Mn2Ag3 (I4/mmm)

Mn2Ag3 was modelled from Mn2Au3 (I4/mmm) by replacing Au by Ag.

We optimised the atoms and lattice with plane-wave r2SCAN in VASP, keeping the symmetry. We then ran BEEF-vdW (VASP) on the result. For comparison we relaxed it with PBEsol (VASP) and the machine-learned potential MACE-MPA-0.

Computing times, on virtual CPUs of a shared Intel Xeon server
Method | k-points | One run
r2SCAN (VASP) | 10×10×10 | not given
r2SCAN (GPAW) | 10×10×10 | 24 min on 8 CPUs
PBEsol (VASP) | 10×10×10 | not given
BEEF-vdW (VASP) | 10×10×10 | not given
MACE-MPA-0 | n/a | under 1 s on 1 CPU
PBEsol+DMFT (w2dynamics) | 12×12×12 | not given
One run is the wall time to compute the 5-atom cell from scratch, at fixed geometry with those k-points, plus any analysis of its bands, orbitals and charges, which differs between methods. DMFT's k-points and times are for primitive cells, which can have fewer atoms, and one run covers its bands and all the iterations of its loop.

The formation energy's elemental references include antiferromagnetic fcc Mn. BEEF-vdW is a GGA with nonlocal correlation for dispersion forces, fitted with surface chemistry in mind. The density of states is a broadened average over interpolated bands, and can be 20% or more from the value at the Fermi level itself. Bulk Mn2Ag3 was computed with parallel spins. At its relaxed geometry under PBEsol, the lower of two antiparallel starts ends about 20 meV per magnetic atom lower, so the moment, gap and stability given are not the ground state's.

{"space_group": "I4/mmm (No. 139)", "abc_angstrom": [3.324, 3.324, 15.16], "angles": [90, 90, 90], "sites": [["Mn", "4e", 0, 0, 0.398], ["Ag", "2a", 0, 0, 0], ["Ag", "4e", 0, 0, 0.1979]]}

At 0 K, MACE-MPA-0 finds a vibration that is very soft or unstable. In r2SCAN it is unstable against its elements.

Formation energy (eV/atom): r2SCAN gives 0.047, PBEsol gives 0.309, MACE-MPA-0 gives 0.215
Spin moment per atom (μB): r2SCAN gives 1.73, PBEsol gives 1.60, BEEF-vdW gives 1.65
Volume per atom (Å³): r2SCAN gives 16.75, PBEsol gives 15.84, MACE-MPA-0 gives 17.02
Bulk modulus (GPa): MACE-MPA-0 gives 91
Density of states at E_F (states/eV per atom): r2SCAN gives 0.41, PBEsol gives 0.53, BEEF-vdW gives 0.54

It has no band gap in r2SCAN, and the states at the Fermi level are mainly Mn d and Ag p. Dynamical mean-field theory (PBEsol+DMFT in w2dynamics; U = 6 eV and J = 0.76 eV on Mn d) describes the paramagnet at 600 K. Such results depend on U and J. The paramagnet is a metal whose carriers scatter strongly off the large moments of Mn, so no mass enhancement is given. It has unscreened d moments of up to 3.9 μB.